Computed properties of Ca2Ga4Se3S5 (Pm)

This crystal was derived from CaGa2S4 (Cccm) by replacing 37.5% of the S by Se in an ordered pattern.

Method
Structure relaxed by r2SCAN in a DFT program. Also run on that structure: the hybrid HSE06 and the hybrid DD-PBE0. Relaxed separately: PBEsol.

Computing times, on virtual CPUs of a shared Intel Xeon server
Method | k-points | One run
r2SCAN | 5×5×3 | 3.7 min on 2 CPUs
PBEsol | 5×5×3 | 3.4 min on 1 CPU
HSE06 | 3×3×2 | 3.1 min on 2 CPUs
DD-PBE0 | 3×3×2 | 2.7 min on 2 CPUs
One run is the wall time to compute the 14-atom cell from scratch, at fixed geometry with those k-points, plus any analysis of its bands, orbitals and charges, which differs between methods. One run of DD-PBE0 leaves out the run for its permittivity.

The formation energy's elemental references include the S8 molecule. DD-PBE0 is a dielectric-dependent global hybrid on PBE, whose share of exact exchange is 1/ε∞. By the cell's electronic permittivity in r2SCAN, 1/ε∞ is 18.1%.

Structure
The crystal is monoclinic (Pm). Its primitive cell in POSCAR format:
Ca2Ga4Se3S5
1.0
3.1093 -5.1957 0
3.0033 5.1324 0
0 0 10.3918
S Se Ca Ga
5 3 2 4
Direct
0.9952 0.498 0.1665
0.9952 0.498 0.8335
0.3109 0.1431 0
0.1394 0.3072 0.5
0.8631 0.698 0.5
0.5016 0.0015 0.3238
0.5016 0.0015 0.6762
0.6896 0.8384 0
0.0075 0.0065 0.2508
0.0075 0.0065 0.7492
0.732 0.2683 0
0.2546 0.7278 0
0.2619 0.7318 0.5
0.7399 0.2731 0.5

Ca has 5 S at 3.03 to 3.11 and 3 Se at 3.10 to 3.14 Å.

Properties
Property | Method and value
Band gap (eV) | r2SCAN gives 2.67, HSE06 gives 3.32, PBEsol gives 2.11, DD-PBE0 gives 3.52
Formation energy (eV/atom) | r2SCAN gives −1.258, PBEsol gives −1.092
Volume per atom (Å³) | r2SCAN gives 23.43, PBEsol gives 22.53
Mean static permittivity | r2SCAN gives 11.4, PBEsol gives 12.1
Bulk modulus (GPa) | PBEsol gives 41
Harmonic-mean electron mass (m_e) | r2SCAN gives 0.448

In r2SCAN the gap is indirect; the valence edge is mainly Se p and S p.

Stability
At 0 K, r2SCAN finds no imaginary vibration at the zone centre. Its r2SCAN energy of mixing from CaGa2S4 and CaGa2Se4 in the Cccm structure is +6 meV/atom.